Crystal record: Sn2C3Si3 (Cm)

Sn2C3Si3 was derived from Sn2Ge3Si3 (Cm; itself made from Ge by substitution) by replacing Ge by C.

We optimised the atoms and lattice with plane-wave r2SCAN in VASP, keeping the symmetry. For comparison we relaxed it with PBEsol (GPAW) and the machine-learned potential PET-OMat-S.

Computing times, on virtual CPUs of a shared Intel Xeon server
Method | k-points | One run
r2SCAN (VASP) | 10×10×6 | not given
r2SCAN (GPAW) | 10×10×6 | 6.8 min on 8 CPUs
PBEsol (GPAW) | 10×10×6 | 3.1 min on 6 CPUs
PET-OMat-S | n/a | under 1 s on 1 CPU
One run is the wall time to compute the 8-atom cell from scratch, at fixed geometry with those k-points, plus any analysis of its bands, orbitals and charges, which differs between methods.

The formation energy's elemental references include diamond-cubic C. The density of states is a broadened average over interpolated bands, and can be 20% or more from the value at the Fermi level itself.

Property | Method and value
Formation energy (eV/atom) | r2SCAN gives 0.488, PBEsol gives 0.476, PET-OMat-S gives 0.486
Volume per atom (Å³) | r2SCAN gives 15.33, PBEsol gives 15.14, PET-OMat-S gives 15.55
Bulk modulus (GPa) | PET-OMat-S gives 117
Density of states at E_F (states/eV per atom) | r2SCAN gives 0.10, PBEsol gives 0.17

It has no band gap in r2SCAN.

At 0 K, PET-OMat-S finds no imaginary vibration in a supercell of 64 atoms. In r2SCAN it is unstable against its elements.

data_Sn2C3Si3
_symmetry_space_group_name_H-M 'Cm'
_symmetry_Int_Tables_number 8
_cell_length_a 11.42
_cell_length_b 3.47
_cell_length_c 6.241
_cell_angle_alpha 90
_cell_angle_beta 97.26
_cell_angle_gamma 90
loop_
_atom_site_label
_atom_site_fract_x
_atom_site_fract_y
_atom_site_fract_z
Si1 0.4624 0 0.8571
Si2 0.5206 0 0.5026
Si3 0.9206 0 0.3005
C1 0.9813 0 0.0245
C2 0.689 0 0.4931
C3 0.7491 0 0.2857
Sn1 0.2479 0 0.6926
Sn2 0.1791 0 0.0939